Relaxed structures: Fe7Co4Ni3

The amount of Cu in Fe7Co4Ni3 was varied, by putting it in place of one Fe atom (site 3 of 4) in cells of 28 and 14 atoms. In each cell the atoms and the lattice relaxed.

Fe7Co4Ni3 (P4/mmm), spin-polarized, relaxed in PBEsol:
{"group": "P4/mmm", "cell": {"a": 2.854, "c": 18.895}, "sites": [["Co", "2h", 0.5, 0.5, 0.0727], ["Co", "2h", 0.5, 0.5, 0.3573], ["Fe", "1a", 0, 0, 0], ["Fe", "2g", 0, 0, 0.1432], ["Fe", "2g", 0, 0, 0.2863], ["Fe", "2g", 0, 0, 0.4282], ["Ni", "1d", 0.5, 0.5, 0.5], ["Ni", "2h", 0.5, 0.5, 0.2147]]}

Cu substituting for Fe (site 3 of 4) in Fe7Co4Ni3 (P4/mmm), 7.14% Cu, spin-polarized, relaxed in PBEsol:
28
Lattice="0 4.0267 0 0 0 -4.0267 -18.9744 -2.0133 2.0133" pbc="T T T"
Co -17.591 0 -2.013
Ni -14.897 0 -2.013
Co -12.193 0 -2.013
Ni -9.487 0 -2.013
Co -6.813 0 -2.013
Ni -4.06 0 -2.013
Co -1.372 0 -2.013
Fe -16.255 2.013 -2.013
Fe -13.535 2.013 -2.013
Fe -10.846 2.013 -2.013
Fe -8.128 2.013 -2.013
Fe -5.453 2.013 -2.013
Fe -2.715 2.013 -2.013
Fe 0.001 2.013 -2.013
Fe -16.256 0 0
Fe -13.537 0 0
Fe -10.845 0 0
Fe -8.096 0 0
Cu -5.42 0 0
Fe -2.753 0 0
Fe 0 0 0
Co -17.591 2.013 0
Ni -14.897 2.013 0
Co -12.193 2.013 0
Ni -9.487 2.013 0
Co -6.813 2.013 0
Ni -4.06 2.013 0
Co -1.372 2.013 0

Cu substituting for Fe (site 3 of 4) in Fe7Co4Ni3 (P4/mmm), 14.3% Cu, spin-polarized, relaxed in PBEsol:
14
Lattice="0 -2.0107 2.0107 0 2.0107 2.0107 -19.0248 0 0" pbc="T T T"
Fe -16.304 0 0
Fe -13.568 0 0
Fe -10.864 0 0
Fe -8.099 0 0
Cu -5.439 0 0
Fe -2.771 0 0
Fe -0.008 0 0
Co -17.644 0 2.011
Ni -14.937 0 2.011
Co -12.221 0 2.011
Ni -9.501 0 2.011
Co -6.851 0 2.011
Ni -4.069 0 2.011
Co -1.384 0 2.011
